V3Zn (Pm-3m)

V3Zn was built from V3Au (Pm-3m) by replacing Au by Ag, then replacing Ag by Zn.

Structure relaxed by r2SCAN in the program VASP. Also run on that structure: LAK (VASP). Relaxed separately: PBEsol (Quantum ESPRESSO) and the machine-learned potential PET-OMat-S.

Computing times, on virtual CPUs of a shared Intel Xeon server
Method | k-points | One run
r2SCAN (VASP) | 10×10×10 | not given
r2SCAN (GPAW) | 10×10×10 | 2.6 min on 2 CPUs
PBEsol (Quantum ESPRESSO) | 10×10×10 | not given
LAK (VASP) | 10×10×10 | not given
PET-OMat-S | n/a | under 1 s on 1 CPU
One run is the wall time to compute the 4-atom cell from scratch, at fixed geometry with those k-points, plus any analysis of its bands, orbitals and charges, which differs between methods.

A machine-learned potential finds that this structure, once disturbed, distorts and gains at least 10 meV per atom. r2SCAN tends to overstate a metal's moments. The Fermi velocity is from interpolated bands, which at times puts it 10 to 20% too low. The density of states is a broadened average over interpolated bands, and can be 20% or more from the value at the Fermi level itself. The spins were started parallel, and another order may lie lower.

data_V3Zn
_symmetry_space_group_name_H-M 'Pm-3m'
_symmetry_Int_Tables_number 221
_cell_length_a 3.773
_cell_length_b 3.773
_cell_length_c 3.773
_cell_angle_alpha 90
_cell_angle_beta 90
_cell_angle_gamma 90
loop_
_atom_site_label
_atom_site_fract_x
_atom_site_fract_y
_atom_site_fract_z
V1 0 0.5 0.5
Zn1 0 0 0

At 0 K, PET-OMat-S finds it unstable against strain. In r2SCAN it is unstable against its elements.

Property | r2SCAN | PBEsol | PET-OMat-S | LAK
Formation energy (eV/atom) | 0.026 | 0.063 | 0.061 | n/a
Spin moment per atom (μB) | 0.41 | 0.08 | n/a | 0.46
Volume per atom (Å³) | 13.43 | 12.98 | 13.59 | n/a
Density of states at E_F (states/eV per atom) | 0.80 | 1.55 | n/a | 0.69
Mean Fermi velocity (10⁵ m/s) | 3.2 | 2.4 | n/a | 3.5

It has no band gap in r2SCAN, and the states at the Fermi level are mainly V d.